Relaxed structures from a DFT study of Ag on W's site in WSe2 (P63/mmc)

They can include metastable forms and reference structures, such as a clean host or a free molecule. Learned potentials proposed many of the starting structures, and made any amorphous part.

A periodic cell (1 Ag, 76 Se and 37 W atoms, charge -1), relaxed in r2SCAN+rVV10:
114
Lattice="-11.5501 -8.5737 0 -13.2001 5.7158 0 -6.6001 0 -13.1509" pbc="T T T"
Se -29.44 -2.045 -11.703
Se -18.228 -4.555 -11.587
Se -24.756 -4.751 -11.529
Se -14.946 -4.762 -11.505
Se -21.495 -4.74 -11.508
Se -26.339 -1.909 -11.53
Se -23.11 -1.868 -11.519
Se -13.264 -1.893 -11.525
Se -9.988 -1.9 -11.525
Se -19.858 -1.811 -11.526
Se -16.543 -1.807 -11.546
Se -24.81 0.978 -11.528
Se -21.498 1.022 -11.516
Se -18.214 1.018 -11.521
Se -14.882 0.976 -11.53
Se -11.612 0.967 -11.511
Se -8.347 0.959 -11.465
Se -16.483 3.78 -11.517
Se -19.85 3.914 -11.469
Ag -17.852 -6.722 -9.967
W -14.834 -6.739 -9.893
W -26.387 -3.812 -9.858
W -13.269 -3.801 -9.868
W -19.894 -3.709 -9.865
W -16.608 -3.686 -9.878
W -24.754 -0.919 -9.858
W -21.489 -0.876 -9.85
W -18.193 -0.886 -9.859
W -14.898 -0.914 -9.86
W -23.174 1.929 -9.852
W -16.528 1.899 -9.855
W -13.252 1.924 -9.854
W -23.129 -3.781 -9.85
W -11.625 -0.949 -9.849
W -8.405 -0.924 -9.825
W -10.006 1.946 -9.819
W -19.854 1.973 -9.847
W -18.088 4.783 -9.847
Se -14.96 -4.777 -8.257
Se -21.49 -4.718 -8.18
Se -18.214 -4.651 -8.23
Se -11.624 -4.741 -8.19
Se -26.375 -1.896 -8.203
Se -23.119 -1.865 -8.187
Se -13.274 -1.907 -8.194
Se -10.007 -1.915 -8.165
Se -19.849 -1.824 -8.188
Se -16.545 -1.829 -8.185
Se -6.639 -1.807 -8.213
Se -21.503 1.018 -8.183
Se -18.208 1.009 -8.186
Se -14.885 0.969 -8.182
Se -11.642 0.96 -8.176
Se -16.478 3.782 -8.194
Se -13.212 3.826 -8.179
Se -16.293 -7.746 -8.067
Se -8.421 0.925 -8.142
Se -18.144 -6.671 -4.956
Se -19.798 -3.812 -4.952
Se -16.495 -3.812 -4.953
Se -8.248 -0.955 -4.951
Se -9.899 1.905 -4.951
Se -14.84 -6.67 -4.945
Se -11.545 -6.669 -4.937
Se -23.098 -3.81 -4.944
Se -13.196 -3.814 -4.944
Se -9.9 -3.812 -4.942
Se -21.449 -0.954 -4.945
Se -18.146 -0.953 -4.95
Se -14.845 -0.953 -4.946
Se -11.548 -0.954 -4.946
Se -4.944 -0.957 -4.946
Se -19.797 1.907 -4.947
Se -16.496 1.906 -4.945
Se -13.198 1.906 -4.945
Se -14.848 4.765 -4.942
W -13.195 -7.621 -3.275
W -21.446 -4.764 -3.285
W -18.145 -4.764 -3.291
W -14.847 -4.763 -3.283
W -11.547 -4.763 -3.275
W -8.245 -4.763 -3.284
W -23.094 -1.907 -3.275
W -19.794 -1.906 -3.287
W -16.495 -1.907 -3.287
W -13.197 -1.907 -3.282
W -9.895 -1.904 -3.283
W -6.596 -1.904 -3.282
W -18.146 0.953 -3.284
W -14.846 0.953 -3.282
W -11.546 0.954 -3.283
W -8.246 0.952 -3.291
W -4.943 0.952 -3.287
W -16.495 3.811 -3.279
W -13.197 3.811 -3.282
Se -14.848 -6.669 -1.616
Se -11.544 -6.669 -1.608
Se -23.095 -3.818 -1.618
Se -19.795 -3.813 -1.624
Se -16.499 -3.812 -1.622
Se -13.201 -3.81 -1.616
Se -9.894 -3.809 -1.616
Se -6.597 -3.812 -1.62
Se -21.439 -0.952 -1.619
Se -18.145 -0.955 -1.624
Se -14.848 -0.954 -1.621
Se -11.547 -0.953 -1.62
Se -8.246 -0.95 -1.623
Se -4.947 -0.951 -1.619
Se -16.497 1.904 -1.619
Se -13.196 1.906 -1.618
Se -9.894 1.903 -1.623
Se -6.596 1.904 -1.627
Se -14.847 4.763 -1.612

A periodic cell (1 Ag, 36 Se and 17 W atoms, charge -1), relaxed in r2SCAN+rVV10:
54
Lattice="9.9001 0 0 4.95 8.5737 0 0 0 13.1509" pbc="T T T"
Se 8.075 0.787 1.548
Se 11.47 6.664 1.52
Se 4.87 0.945 1.619
Se 6.598 3.813 1.622
Se 9.901 3.994 1.616
Se 4.959 6.671 1.622
Se 8.257 6.709 1.556
Se 1.66 0.89 1.661
Se 3.273 3.812 1.655
Ag 9.494 2.092 3.235
W 3.289 1.921 3.312
W 6.509 1.879 3.27
W 4.946 4.766 3.285
W 8.23 4.892 3.258
W 11.585 4.905 3.313
W 6.674 7.544 3.281
W 13.098 7.478 3.259
W 9.876 7.59 3.28
Se 4.907 0.939 4.95
Se 8.168 0.851 4.879
Se 6.62 3.8 4.915
Se 9.932 3.962 4.937
Se 4.944 6.687 4.92
Se 1.673 0.875 4.951
Se 3.294 3.824 4.956
Se 8.265 6.678 5.005
Se 11.504 6.727 5.04
Se 3.294 1.9 8.183
Se 6.599 1.901 8.189
Se 9.899 1.901 8.188
Se 4.951 4.758 8.189
Se 8.247 4.759 8.191
Se 11.548 4.758 8.186
Se 6.597 7.619 8.185
Se 9.897 7.622 8.192
Se 13.201 7.619 8.192
W 4.951 0.96 9.85
W 3.305 3.809 9.849
W 11.556 6.669 9.849
W 1.656 0.953 9.85
W 8.256 0.956 9.854
W 6.605 3.81 9.852
W 9.906 3.813 9.851
W 4.959 6.669 9.852
W 8.25 6.672 9.851
Se 3.295 1.9 11.517
Se 6.597 1.899 11.515
Se 9.901 1.902 11.515
Se 4.949 4.756 11.514
Se 8.248 4.76 11.513
Se 11.552 4.759 11.508
Se 6.599 7.621 11.517
Se 9.899 7.619 11.508
Se 13.2 7.617 11.513

A periodic cell (1 Ag, 76 Se and 37 W atoms, charge +1, atomic moments summing to 1.6 μB), relaxed in r2SCAN+rVV10:
114
Lattice="-11.5501 -8.5737 0 -13.2001 5.7158 0 -6.6001 0 -13.1509" pbc="T T T"
Se -16.292 -7.711 -11.594
Se -8.411 0.867 -11.588
Se -24.701 -4.769 -11.527
Se -21.405 -4.768 -11.502
Se -14.852 -4.774 -11.506
Se -18.133 -4.686 -11.507
Se -9.938 -1.955 -11.545
Se -26.313 -1.935 -11.539
Se -23.061 -1.903 -11.527
Se -19.786 -1.857 -11.529
Se -16.478 -1.867 -11.531
Se -13.203 -1.921 -11.529
Se -24.744 0.939 -11.527
Se -11.59 0.924 -11.544
Se -21.433 0.968 -11.531
Se -18.139 0.97 -11.528
Se -14.83 0.95 -11.532
Se -19.784 3.845 -11.505
Se -16.427 3.765 -11.546
Ag -18.138 -7.034 -9.902
W -14.727 -6.695 -9.864
W -26.355 -3.835 -9.861
W -23.059 -3.805 -9.856
W -13.191 -3.821 -9.859
W -24.708 -0.962 -9.858
W -11.558 -0.973 -9.862
W -8.338 -0.983 -9.871
W -21.433 -0.925 -9.858
W -18.132 -0.926 -9.856
W -14.83 -0.939 -9.859
W -23.096 1.887 -9.861
W -19.787 1.922 -9.863
W -16.473 1.896 -9.861
W -13.189 1.9 -9.86
W -9.984 1.881 -9.861
W -18.029 4.735 -9.868
W -19.765 -3.733 -9.845
W -16.492 -3.74 -9.847
Se -16.321 -7.697 -8.158
Se -21.41 -4.772 -8.206
Se -14.846 -4.78 -8.207
Se -11.541 -4.775 -8.191
Se -18.131 -4.655 -8.172
Se -26.319 -1.935 -8.183
Se -23.062 -1.901 -8.188
Se -16.474 -1.857 -8.179
Se -13.2 -1.92 -8.19
Se -9.93 -1.946 -8.183
Se -19.789 -1.846 -8.179
Se -11.588 0.923 -8.179
Se -8.387 0.882 -8.164
Se -21.431 0.973 -8.191
Se -18.14 0.976 -8.193
Se -14.83 0.953 -8.188
Se -16.434 3.771 -8.18
Se -13.154 3.804 -8.191
Se -19.785 3.852 -8.232
Se -18.15 -6.668 -4.956
Se -19.8 -3.809 -4.952
Se -16.499 -3.809 -4.953
Se -8.252 -0.954 -4.952
Se -4.949 -0.954 -4.951
Se -19.801 1.907 -4.951
Se -14.847 -6.668 -4.948
Se -11.55 -6.668 -4.944
Se -23.099 -3.809 -4.948
Se -13.2 -3.811 -4.948
Se -9.902 -3.811 -4.948
Se -21.451 -0.953 -4.948
Se -18.149 -0.952 -4.95
Se -14.849 -0.953 -4.948
Se -11.551 -0.953 -4.947
Se -16.5 1.905 -4.949
Se -13.201 1.906 -4.948
Se -9.902 1.906 -4.95
Se -14.85 4.764 -4.947
W -13.199 -7.621 -3.282
W -21.449 -4.762 -3.287
W -18.148 -4.763 -3.291
W -14.85 -4.761 -3.286
W -11.55 -4.763 -3.281
W -8.25 -4.762 -3.288
W -23.099 -1.905 -3.283
W -19.799 -1.905 -3.288
W -16.499 -1.906 -3.287
W -13.2 -1.906 -3.285
W -9.9 -1.905 -3.286
W -6.6 -1.905 -3.288
W -18.151 0.954 -3.288
W -14.85 0.953 -3.286
W -11.551 0.954 -3.285
W -8.249 0.952 -3.29
W -4.95 0.953 -3.29
W -16.5 3.81 -3.286
W -13.199 3.811 -3.286
Se -14.853 -6.667 -1.625
Se -11.549 -6.668 -1.617
Se -23.098 -3.812 -1.622
Se -19.798 -3.811 -1.626
Se -16.5 -3.811 -1.624
Se -13.2 -3.81 -1.619
Se -9.899 -3.81 -1.621
Se -6.601 -3.81 -1.624
Se -21.447 -0.95 -1.624
Se -18.149 -0.952 -1.625
Se -14.85 -0.953 -1.623
Se -11.549 -0.953 -1.623
Se -8.25 -0.952 -1.625
Se -4.951 -0.952 -1.626
Se -16.501 1.905 -1.624
Se -13.2 1.907 -1.622
Se -9.898 1.905 -1.626
Se -6.6 1.906 -1.628
Se -14.851 4.762 -1.622

A periodic cell (1 Ag, 76 Se and 37 W atoms, atomic moments summing to 0.7 μB), relaxed in r2SCAN+rVV10:
114
Lattice="-11.5501 -8.5737 0 -13.2001 5.7158 0 -6.6001 0 -13.1509" pbc="T T T"
Se -16.367 -7.727 -11.593
Se -10.028 -1.976 -11.551
Se -8.515 0.849 -11.6
Se -11.683 0.904 -11.555
Se -24.791 -4.791 -11.531
Se -21.5 -4.777 -11.516
Se -14.929 -4.789 -11.507
Se -18.212 -4.741 -11.497
Se -26.394 -1.953 -11.549
Se -23.142 -1.919 -11.529
Se -19.864 -1.891 -11.531
Se -16.566 -1.903 -11.531
Se -13.289 -1.941 -11.531
Se -24.825 0.92 -11.53
Se -21.512 0.949 -11.537
Se -18.224 0.946 -11.529
Se -14.919 0.925 -11.536
Se -16.508 3.742 -11.547
Se -19.869 3.834 -11.507
Ag -18.214 -7.109 -9.911
W -14.783 -6.705 -9.859
W -26.436 -3.847 -9.865
W -23.151 -3.827 -9.864
W -19.867 -3.772 -9.851
W -13.27 -3.838 -9.86
W -24.79 -0.984 -9.863
W -18.216 -0.956 -9.859
W -14.922 -0.961 -9.861
W -11.644 -0.991 -9.867
W -8.436 -0.995 -9.879
W -21.508 -0.943 -9.864
W -23.177 1.866 -9.866
W -19.871 1.905 -9.869
W -16.555 1.872 -9.864
W -13.279 1.876 -9.864
W -10.084 1.879 -9.875
W -18.104 4.725 -9.879
W -16.561 -3.773 -9.846
Se -16.389 -7.708 -8.167
Se -21.506 -4.785 -8.211
Se -14.919 -4.791 -8.203
Se -11.618 -4.795 -8.197
Se -18.214 -4.702 -8.181
Se -26.389 -1.955 -8.178
Se -10.017 -1.967 -8.189
Se -23.141 -1.919 -8.199
Se -19.869 -1.882 -8.187
Se -16.562 -1.889 -8.182
Se -13.283 -1.937 -8.195
Se -6.67 -1.872 -8.246
Se -14.918 0.929 -8.19
Se -11.671 0.905 -8.182
Se -8.467 0.874 -8.19
Se -21.51 0.954 -8.196
Se -18.228 0.954 -8.2
Se -16.519 3.754 -8.189
Se -13.242 3.783 -8.198
Se -18.149 -6.668 -4.961
Se -14.846 -6.667 -4.951
Se -23.1 -3.808 -4.951
Se -19.801 -3.81 -4.957
Se -16.498 -3.809 -4.958
Se -13.198 -3.811 -4.95
Se -9.903 -3.812 -4.95
Se -21.452 -0.953 -4.951
Se -18.15 -0.952 -4.954
Se -14.848 -0.953 -4.951
Se -8.252 -0.953 -4.956
Se -4.948 -0.953 -4.955
Se -19.801 1.907 -4.955
Se -16.499 1.905 -4.952
Se -13.201 1.907 -4.95
Se -9.901 1.906 -4.953
Se -11.549 -6.668 -4.945
Se -11.551 -0.953 -4.95
Se -14.849 4.764 -4.948
W -13.199 -7.621 -3.284
W -21.449 -4.762 -3.29
W -18.148 -4.762 -3.296
W -14.85 -4.76 -3.289
W -11.55 -4.763 -3.282
W -8.25 -4.762 -3.291
W -23.099 -1.905 -3.284
W -19.799 -1.905 -3.291
W -16.5 -1.906 -3.291
W -13.2 -1.907 -3.286
W -9.9 -1.906 -3.289
W -6.6 -1.904 -3.292
W -18.151 0.953 -3.291
W -14.85 0.953 -3.288
W -11.55 0.953 -3.288
W -8.249 0.952 -3.294
W -4.95 0.953 -3.294
W -16.5 3.811 -3.289
W -13.198 3.811 -3.287
Se -14.854 -6.666 -1.628
Se -11.548 -6.668 -1.617
Se -23.097 -3.812 -1.623
Se -19.797 -3.812 -1.63
Se -16.501 -3.81 -1.627
Se -13.2 -3.811 -1.62
Se -9.898 -3.81 -1.621
Se -6.601 -3.809 -1.627
Se -21.446 -0.95 -1.626
Se -18.149 -0.952 -1.628
Se -14.851 -0.953 -1.625
Se -11.549 -0.953 -1.624
Se -8.249 -0.952 -1.628
Se -4.951 -0.951 -1.628
Se -16.501 1.905 -1.627
Se -13.2 1.907 -1.624
Se -9.898 1.905 -1.629
Se -6.6 1.907 -1.632
Se -14.851 4.762 -1.624

A periodic cell (1 Ag, 36 Se and 17 W atoms, atomic moments summing to 0.8 μB), relaxed in r2SCAN+rVV10:
54
Lattice="9.9001 0 0 4.95 8.5737 0 0 0 13.1509" pbc="T T T"
Se 8.265 6.709 1.548
Se 1.718 0.842 1.593
Se 8.198 0.845 1.587
Se 4.952 0.94 1.586
Se 6.623 3.785 1.63
Se 9.872 4.032 1.564
Se 4.949 6.604 1.594
Se 11.51 6.686 1.56
Se 3.229 3.766 1.661
W 3.315 1.808 3.277
W 6.565 1.856 3.274
Ag 9.737 2.122 3.311
W 4.938 4.722 3.275
W 8.227 4.893 3.263
W 11.514 4.873 3.301
W 6.618 7.487 3.258
W 13.172 7.497 3.258
W 9.892 7.633 3.274
Se 1.716 0.84 4.942
Se 8.249 0.878 4.889
Se 3.245 3.764 4.906
Se 6.627 3.784 4.914
Se 4.949 6.617 4.933
Se 4.956 0.94 4.964
Se 9.889 4.074 5.027
Se 8.258 6.703 4.995
Se 11.536 6.729 4.991
Se 3.298 1.903 8.187
Se 6.601 1.903 8.189
Se 9.901 1.905 8.189
Se 4.949 4.759 8.189
Se 8.247 4.764 8.192
Se 11.55 4.763 8.188
Se 6.598 7.621 8.19
Se 9.899 7.624 8.193
Se 13.202 7.622 8.191
W 4.955 0.962 9.85
W 3.306 3.812 9.849
W 6.605 3.813 9.85
W 9.906 3.818 9.849
W 4.958 6.67 9.85
W 11.559 6.674 9.848
W 1.657 0.957 9.851
W 8.258 0.959 9.851
W 8.253 6.675 9.851
Se 3.299 1.903 11.514
Se 6.601 1.902 11.512
Se 9.901 1.907 11.512
Se 4.949 4.757 11.511
Se 8.248 4.763 11.509
Se 11.551 4.763 11.507
Se 6.598 7.621 11.513
Se 9.902 7.621 11.508
Se 13.202 7.62 11.51

A periodic cell (1 Ag, 76 Se and 37 W atoms, atomic moments summing to 0.7 μB), relaxed in r2SCAN+rVV10:
114
Lattice="-11.5501 -8.5737 0 -13.2001 5.7158 0 -6.6001 0 -13.1509" pbc="T T T"
Se -18.157 -4.521 -11.602
Se -9.95 -1.959 -11.553
Se -16.412 -7.701 -11.545
Se -24.726 -4.783 -11.536
Se -21.416 -4.786 -11.505
Se -14.925 -4.81 -11.483
Se -26.349 -1.943 -11.546
Se -23.094 -1.929 -11.537
Se -13.219 -1.947 -11.533
Se -19.821 -1.83 -11.536
Se -16.492 -1.836 -11.54
Se -8.322 0.85 -11.537
Se -24.781 0.922 -11.535
Se -11.583 0.916 -11.546
Se -21.48 0.954 -11.535
Se -18.156 0.972 -11.54
Se -14.841 0.952 -11.539
Se -19.798 3.782 -11.548
Se -16.469 3.777 -11.546
W -14.813 -6.797 -9.871
W -26.373 -3.835 -9.87
W -23.085 -3.829 -9.866
W -13.226 -3.849 -9.864
W -19.799 -3.708 -9.864
W -8.287 -1.06 -9.888
W -24.732 -0.975 -9.866
W -11.573 -0.982 -9.869
W -21.474 -0.939 -9.866
W -18.152 -0.91 -9.865
W -14.837 -0.941 -9.868
W -9.957 1.835 -9.861
W -23.14 1.886 -9.866
W -19.817 1.902 -9.873
W -16.486 1.896 -9.871
W -13.199 1.891 -9.869
W -18.131 4.668 -9.875
Ag -18.328 -6.41 -9.841
W -16.54 -3.698 -9.849
Se -16.418 -7.706 -8.198
Se -21.419 -4.784 -8.221
Se -14.916 -4.815 -8.238
Se -11.576 -4.792 -8.196
Se -26.351 -1.945 -8.191
Se -23.093 -1.928 -8.195
Se -13.216 -1.943 -8.202
Se -9.936 -1.941 -8.189
Se -19.821 -1.83 -8.192
Se -16.486 -1.818 -8.187
Se -11.591 0.916 -8.188
Se -8.306 0.881 -8.23
Se -21.477 0.957 -8.202
Se -18.158 0.979 -8.199
Se -14.842 0.954 -8.2
Se -19.803 3.789 -8.211
Se -16.473 3.779 -8.197
Se -13.18 3.791 -8.2
Se -18.146 -4.478 -8.083
Se -18.146 -6.666 -4.961
Se -14.845 -6.67 -4.957
Se -23.097 -3.808 -4.953
Se -19.802 -3.806 -4.951
Se -16.494 -3.808 -4.954
Se -13.198 -3.813 -4.953
Se -9.898 -3.812 -4.951
Se -18.148 -0.952 -4.951
Se -14.847 -0.952 -4.953
Se -11.547 -0.952 -4.955
Se -8.247 -0.953 -4.957
Se -4.948 -0.954 -4.957
Se -19.799 1.905 -4.953
Se -16.499 1.906 -4.953
Se -13.198 1.907 -4.954
Se -9.897 1.907 -4.958
Se -14.848 4.765 -4.953
Se -11.546 -6.668 -4.948
Se -21.45 -0.952 -4.95
W -13.198 -7.62 -3.288
W -21.45 -4.762 -3.289
W -18.147 -4.761 -3.294
W -14.847 -4.765 -3.29
W -11.548 -4.762 -3.285
W -8.248 -4.764 -3.288
W -23.097 -1.905 -3.283
W -19.799 -1.903 -3.287
W -16.497 -1.905 -3.289
W -13.198 -1.905 -3.292
W -9.897 -1.904 -3.292
W -6.598 -1.906 -3.29
W -18.148 0.953 -3.289
W -14.848 0.953 -3.291
W -11.547 0.953 -3.292
W -8.247 0.954 -3.295
W -4.947 0.953 -3.295
W -16.499 3.811 -3.29
W -13.197 3.812 -3.291
Se -14.849 -6.669 -1.626
Se -11.548 -6.667 -1.619
Se -23.098 -3.811 -1.622
Se -19.798 -3.811 -1.626
Se -16.497 -3.812 -1.627
Se -13.2 -3.808 -1.626
Se -9.896 -3.807 -1.625
Se -6.599 -3.811 -1.625
Se -21.447 -0.952 -1.619
Se -18.147 -0.952 -1.625
Se -14.847 -0.951 -1.627
Se -11.547 -0.951 -1.629
Se -8.247 -0.95 -1.63
Se -4.948 -0.95 -1.628
Se -16.498 1.906 -1.627
Se -13.197 1.906 -1.628
Se -9.896 1.905 -1.63
Se -6.597 1.907 -1.632
Se -14.848 4.763 -1.626

A periodic cell (WSe2), relaxed in HSE06:
{"group": "P2_1/m", "cell": {"a": 3.3, "b": 13.151, "c": 3.3, "beta": 120.0}, "sites": [["Se", "4f", 0.1665, 0.6245, 0.3329], ["W", "2e", 0.1661, 0.25, 0.3314]]}

A periodic cell (1 Ag, 36 Se and 17 W atoms, charge +2, net moment 3 μB), relaxed in HSE06:
54
Lattice="9.9001 0 0 4.95 8.5737 0 0 0 13.1509" pbc="T T T"
Se 8.242 6.663 1.499
Se 1.737 0.787 1.571
Se 4.914 0.904 1.567
Se 8.158 0.915 1.628
Se 3.2 3.758 1.631
Se 6.532 3.788 1.605
Se 9.791 3.965 1.572
Se 4.891 6.648 1.606
Se 11.482 6.67 1.56
W 11.443 4.821 3.245
W 13.102 7.55 3.248
W 3.29 1.795 3.253
W 6.481 1.875 3.257
Ag 9.995 1.948 3.259
W 4.882 4.735 3.251
W 8.112 4.885 3.254
W 6.642 7.454 3.252
W 9.845 7.592 3.252
Se 1.735 0.785 4.94
Se 4.91 0.904 4.941
Se 8.154 0.907 4.885
Se 3.195 3.764 4.869
Se 6.534 3.789 4.901
Se 9.789 3.97 4.928
Se 4.89 6.645 4.897
Se 11.483 6.667 4.938
Se 8.241 6.667 5.004
Se 3.305 1.898 8.179
Se 6.604 1.897 8.178
Se 9.905 1.899 8.176
Se 4.952 4.757 8.18
Se 8.253 4.757 8.178
Se 11.553 4.757 8.176
Se 6.604 7.615 8.18
Se 9.905 7.619 8.182
Se 13.205 7.618 8.177
W 1.66 0.953 9.826
W 4.96 0.955 9.828
W 8.261 0.954 9.825
W 3.308 3.81 9.826
W 6.61 3.809 9.825
W 9.91 3.811 9.823
W 4.958 6.67 9.827
W 8.259 6.668 9.825
W 11.561 6.668 9.824
Se 3.302 1.899 11.475
Se 6.607 1.9 11.475
Se 9.904 1.902 11.474
Se 4.952 4.758 11.471
Se 8.254 4.758 11.47
Se 11.552 4.759 11.472
Se 6.604 7.616 11.472
Se 9.906 7.614 11.469
Se 13.202 7.619 11.473

A periodic cell (1 Ag, 36 Se and 17 W atoms, charge +1, net moment 2 μB), relaxed in HSE06:
54
Lattice="9.9001 0 0 4.95 8.5737 0 0 0 13.1509" pbc="T T T"
Se 8.293 6.696 1.518
Se 1.784 0.798 1.606
Se 4.968 0.933 1.596
Se 6.59 3.806 1.639
Se 9.835 4.012 1.608
Se 4.94 6.654 1.633
Se 11.536 6.7 1.594
Se 8.249 0.947 1.682
Se 3.239 3.778 1.671
W 3.351 1.808 3.286
W 6.537 1.903 3.284
Ag 10.139 2.054 3.29
W 4.934 4.752 3.284
W 8.146 4.937 3.286
W 11.49 4.863 3.285
W 6.69 7.442 3.282
W 9.891 7.621 3.284
W 13.171 7.558 3.281
Se 8.254 0.951 4.878
Se 3.24 3.778 4.898
Se 6.589 3.805 4.93
Se 4.939 6.655 4.931
Se 1.782 0.799 4.96
Se 4.97 0.932 4.972
Se 9.836 4.023 4.97
Se 8.291 6.699 5.05
Se 11.54 6.703 4.972
Se 3.295 1.901 8.209
Se 6.597 1.902 8.209
Se 9.896 1.902 8.208
Se 4.941 4.757 8.21
Se 8.242 4.759 8.213
Se 11.545 4.76 8.209
Se 6.593 7.617 8.214
Se 9.898 7.621 8.214
Se 13.196 7.62 8.209
W 1.65 0.955 9.861
W 4.951 0.958 9.86
W 8.252 0.956 9.86
W 3.298 3.81 9.86
W 6.597 3.811 9.861
W 9.901 3.812 9.859
W 4.947 6.668 9.859
W 8.25 6.67 9.86
W 11.553 6.669 9.86
Se 3.295 1.901 11.511
Se 6.597 1.901 11.511
Se 9.896 1.903 11.512
Se 4.941 4.757 11.51
Se 8.243 4.759 11.506
Se 11.545 4.76 11.51
Se 6.593 7.616 11.507
Se 9.899 7.619 11.506
Se 13.196 7.619 11.511

A periodic cell (1 Ag, 36 Se and 17 W atoms, net moment 1 μB), relaxed in HSE06:
54
Lattice="9.9001 0 0 4.95 8.5737 0 0 0 13.1509" pbc="T T T"
Se 1.838 0.781 1.532
Se 9.853 4.07 1.526
Se 8.288 6.693 1.519
Se 5.015 0.942 1.611
Se 3.268 3.793 1.641
Se 11.569 6.735 1.609
Se 6.606 3.782 1.659
Se 4.927 6.669 1.651
Se 8.3 0.973 1.765
Ag 10.265 2.119 3.128
W 3.344 1.812 3.242
W 11.488 4.852 3.239
W 6.554 1.886 3.332
W 4.939 4.75 3.283
W 8.162 4.931 3.279
W 6.69 7.455 3.272
W 9.885 7.617 3.279
W 13.168 7.575 3.328
Se 1.724 0.834 4.901
Se 3.232 3.773 4.865
Se 6.597 3.813 4.936
Se 9.838 3.958 4.913
Se 4.949 6.651 4.936
Se 4.927 0.932 4.961
Se 8.14 0.878 5.018
Se 8.281 6.697 5.028
Se 11.52 6.661 4.958
Se 3.297 1.903 8.193
Se 6.598 1.903 8.19
Se 9.9 1.904 8.191
Se 4.944 4.758 8.192
Se 8.247 4.759 8.193
Se 11.548 4.76 8.191
Se 6.596 7.62 8.195
Se 9.901 7.622 8.195
Se 13.199 7.62 8.19
W 1.653 0.957 9.845
W 4.955 0.959 9.842
W 8.255 0.956 9.84
W 3.302 3.812 9.843
W 6.601 3.812 9.842
W 9.904 3.814 9.843
W 4.95 6.669 9.842
W 8.253 6.671 9.841
W 11.557 6.671 9.842
Se 3.3 1.903 11.495
Se 6.601 1.902 11.493
Se 9.897 1.904 11.495
Se 4.946 4.759 11.493
Se 8.245 4.761 11.488
Se 11.549 4.762 11.494
Se 6.596 7.616 11.489
Se 9.902 7.62 11.489
Se 13.199 7.621 11.493

A periodic cell (1 Ag, 36 Se and 17 W atoms, charge -1), relaxed in HSE06:
54
Lattice="9.9001 0 0 4.95 8.5737 0 0 0 13.1509" pbc="T T T"
Se 1.859 0.756 1.501
Se 9.837 4.092 1.504
Se 8.275 6.683 1.545
Se 5.01 0.945 1.626
Se 11.571 6.727 1.624
Se 3.245 3.781 1.652
Se 6.593 3.787 1.662
Se 4.926 6.668 1.662
Se 8.3 0.979 1.754
Ag 10.211 2.083 3.114
W 3.313 1.797 3.247
W 11.462 4.832 3.248
W 6.561 1.887 3.33
W 4.923 4.743 3.286
W 8.171 4.905 3.285
W 6.683 7.477 3.283
W 9.886 7.613 3.281
W 13.166 7.589 3.332
Se 4.927 0.937 4.945
Se 3.213 3.761 4.866
Se 6.587 3.811 4.936
Se 4.945 6.651 4.936
Se 11.522 6.658 4.948
Se 1.762 0.799 4.957
Se 8.149 0.888 5.025
Se 9.829 3.988 4.957
Se 8.276 6.685 5.014
Se 3.293 1.9 8.192
Se 6.594 1.9 8.189
Se 9.897 1.901 8.191
Se 4.939 4.756 8.193
Se 8.242 4.757 8.192
Se 11.543 4.758 8.19
Se 6.592 7.617 8.193
Se 9.896 7.62 8.195
Se 13.194 7.618 8.188
W 1.651 0.952 9.845
W 4.951 0.957 9.844
W 8.25 0.954 9.841
W 3.296 3.809 9.845
W 6.597 3.809 9.843
W 9.899 3.813 9.844
W 4.947 6.668 9.843
W 8.247 6.668 9.842
W 11.553 6.668 9.843
Se 3.295 1.899 11.498
Se 6.598 1.899 11.496
Se 9.894 1.901 11.496
Se 4.941 4.756 11.495
Se 8.241 4.758 11.491
Se 11.544 4.76 11.496
Se 6.592 7.613 11.493
Se 9.896 7.616 11.491
Se 13.194 7.619 11.495

A periodic cell (1 Ag, 36 Se and 17 W atoms, charge -2, net moment 1 μB), relaxed in HSE06:
54
Lattice="9.9001 0 0 4.95 8.5737 0 0 0 13.1509" pbc="T T T"
Se 1.801 0.795 1.537
Se 8.191 0.913 1.571
Se 4.954 0.954 1.623
Se 6.597 3.825 1.635
Se 9.852 3.955 1.63
Se 4.95 6.664 1.637
Se 8.292 6.67 1.58
Se 11.543 6.681 1.602
Se 3.231 3.782 1.687
W 6.581 1.912 3.25
W 13.166 7.593 3.249
W 3.317 1.815 3.298
W 4.93 4.752 3.278
W 8.207 4.872 3.299
W 11.478 4.854 3.304
W 6.689 7.528 3.265
W 9.915 7.618 3.28
Ag 10.258 2.085 3.382
Se 5.01 0.958 4.928
Se 8.278 0.963 4.864
Se 3.252 3.79 4.903
Se 6.591 3.803 4.914
Se 4.945 6.68 4.894
Se 1.83 0.791 5.03
Se 8.279 6.697 4.984
Se 11.573 6.722 4.955
Se 9.845 4.074 5.071
Se 3.307 1.908 8.211
Se 6.609 1.907 8.211
Se 9.907 1.908 8.211
Se 4.954 4.766 8.214
Se 8.253 4.768 8.211
Se 11.555 4.769 8.209
Se 6.605 7.624 8.215
Se 9.906 7.628 8.217
Se 13.206 7.63 8.209
W 1.664 0.959 9.866
W 4.962 0.966 9.868
W 8.259 0.96 9.868
W 3.306 3.816 9.865
W 6.611 3.816 9.867
W 9.91 3.823 9.863
W 4.958 6.678 9.866
W 8.257 6.674 9.867
W 11.566 6.676 9.865
Se 3.305 1.907 11.523
Se 6.609 1.906 11.526
Se 9.907 1.911 11.519
Se 4.953 4.764 11.517
Se 8.257 4.765 11.519
Se 11.555 4.766 11.52
Se 6.605 7.624 11.521
Se 9.909 7.625 11.516
Se 13.205 7.627 11.524
